Relaxed structures: Ba3Nb2TiO9

Hydrostatic pressure was applied to Ba3Nb2TiO9. The atoms and the lattice relaxed at each pressure.

Ba3Nb2TiO9 (P-3m1), at 5 GPa, relaxed in r2SCAN (VASP):
{"group": "P-3m1", "cell": {"a": 5.701, "c": 6.986}, "sites": [["Ba", "1a", 0, 0, 0], ["Ba", "2d", "1/3", "2/3", 0.3361], ["Nb", "2d", "1/3", "2/3", 0.8286], ["O", "3e", 0, 0.5, 0], ["O", "6i", 0.1658, 0.3316, 0.6656], ["Ti", "1b", 0, 0, 0.5]]}

Ba3Nb2TiO9 (P-3m1), at 5 GPa, relaxed in PBEsol (VASP):
{"group": "P-3m1", "cell": {"a": 5.663, "c": 6.939}, "sites": [["Ba", "1a", 0, 0, 0], ["Ba", "2d", "1/3", "2/3", 0.3362], ["Nb", "2d", "1/3", "2/3", 0.8285], ["O", "3e", 0, 0.5, 0], ["O", "6i", 0.1656, 0.3311, 0.6654], ["Ti", "1b", 0, 0, 0.5]]}

Ba3Nb2TiO9 (P-3m1), at 10 GPa, relaxed in r2SCAN (VASP):
{"group": "P-3m1", "cell": {"a": 5.657, "c": 6.932}, "sites": [["Ba", "1a", 0, 0, 0], ["Ba", "2d", "1/3", "2/3", 0.336], ["Nb", "2d", "1/3", "2/3", 0.8285], ["O", "3e", 0, 0.5, 0], ["O", "6i", 0.1655, 0.331, 0.6653], ["Ti", "1b", 0, 0, 0.5]]}

Ba3Nb2TiO9 (P-3m1), at 10 GPa, relaxed in PBEsol (VASP):
{"group": "P-3m1", "cell": {"a": 5.618, "c": 6.886}, "sites": [["Ba", "1a", 0, 0, 0], ["Ba", "2d", "1/3", "2/3", 0.3361], ["Nb", "2d", "1/3", "2/3", 0.8284], ["O", "3e", 0, 0.5, 0], ["O", "6i", 0.1653, 0.3305, 0.6651], ["Ti", "1b", 0, 0, 0.5]]}

Ba3Nb2TiO9 (P-3m1), at 20 GPa, relaxed in r2SCAN (VASP):
{"group": "P-3m1", "cell": {"a": 5.58, "c": 6.838}, "sites": [["Ba", "1a", 0, 0, 0], ["Ba", "2d", "1/3", "2/3", 0.3358], ["Nb", "2d", "1/3", "2/3", 0.8283], ["O", "3e", 0, 0.5, 0], ["O", "6i", 0.165, 0.33, 0.6649], ["Ti", "1b", 0, 0, 0.5]]}

Ba3Nb2TiO9 (P-3m1), at 20 GPa, relaxed in PBEsol (VASP):
{"group": "P-3m1", "cell": {"a": 5.543, "c": 6.793}, "sites": [["Ba", "1a", 0, 0, 0], ["Ba", "2d", "1/3", "2/3", 0.3359], ["Nb", "2d", "1/3", "2/3", 0.8281], ["O", "3e", 0, 0.5, 0], ["O", "6i", 0.1648, 0.3296, 0.6647], ["Ti", "1b", 0, 0, 0.5]]}
